Orthorhombic In2SnTe from first principles

This crystal was derived from In2SnSe (I-42d) by rearranging the Se and Sn atoms into a pattern of space group Pmn21, then replacing Se by Te.

Method
r2SCAN: meta-GGA DFT (VASP), gave the structure
PBEsol: plane-wave DFT (VASP), relaxed for itself
PET-OMAD-S: machine-learned potential, relaxed for itself

Computing times, on virtual CPUs of a shared Intel Xeon server
Method | k-points | One run
r2SCAN (VASP) | 8×4×6 | not given
r2SCAN (GPAW) | 8×4×6 | 5.2 min on 8 CPUs
PBEsol (VASP) | 8×4×6 | not given
v2-sregTM (VASP) | 8×4×6 | not given
HSE06 (VASP) | 8×4×6 | not given
PET-OMAD-S | n/a | under 1 s on 1 CPU
One run is the wall time to compute the 8-atom cell from scratch, at fixed geometry with those k-points, plus any analysis of its bands, orbitals and charges, which differs between methods. HSE06 (VASP) takes its exact exchange from every second k-point along each axis.

The density of states is a broadened average over interpolated bands, and can be 20% or more from the value at the Fermi level itself.

Structure
The crystal is orthorhombic (Pmn21). Its primitive cell in extended XYZ format, in Å:
8
Lattice="3.3738 -3.3738 0 6.6491 6.6491 0 0 0 6.5486" pbc="T T T"
Te 3.288 -0.086 3.2
Te 0.061 0.061 6.474
Sn 6.592 3.218 3.387
Sn 3.407 3.407 0.113
In 1.841 1.841 4.943
In 4.942 4.942 4.841
In 5.056 1.682 1.567
In 8.157 4.784 1.669

Stability
At 0 K, PET-OMAD-S finds a vibration that is very soft or unstable.

Properties
Property | Method and value
Formation energy (eV/atom) | r2SCAN gives −0.207, PBEsol gives −0.074, PET-OMAD-S gives −0.076
Volume per atom (Å³) | r2SCAN gives 36.73, PBEsol gives 35.96, PET-OMAD-S gives 35.72
Density of states at E_F (states/eV per atom) | r2SCAN gives 0.06, PBEsol gives 0.10

It has no band gap in r2SCAN, and the states at the Fermi level are mainly Sn p, In p and In s. It has none in HSE06 either.